Relaxed structures: HfZrSi2O8

In HfZrSi2O8, every Hf atom was replaced by Ti or Nb. Each began in the structure of HfZrSi2O8, and the atoms and the lattice relaxed within its symmetry.

TiZrSi2O8 (I-4m2), relaxed in PBEsol (VASP):
{"group": "I-4m2", "cell": {"a": 6.471, "c": 5.926}, "sites": [["O", "8i", 0, 0.1826, 0.6877], ["O", "8i", 0, 0.3082, 0.0693], ["Si", "2b", 0, 0, 0.5], ["Si", "2c", 0, 0.5, 0.25], ["Ti", "2a", 0, 0, 0], ["Zr", "2d", 0, 0.5, 0.75]]}

TiZrSi2O8 (I-4m2), held on the lattice of HfZrSi2O8, relaxed in PBEsol (VASP):
{"group": "I-4m2", "cell": {"a": 6.589, "c": 5.974}, "sites": [["O", "8i", 0, 0.1811, 0.6883], ["O", "8i", 0, 0.3109, 0.0682], ["Si", "2b", 0, 0, 0.5], ["Si", "2c", 0, 0.5, 0.25], ["Ti", "2a", 0, 0, 0], ["Zr", "2d", 0, 0.5, 0.75]]}
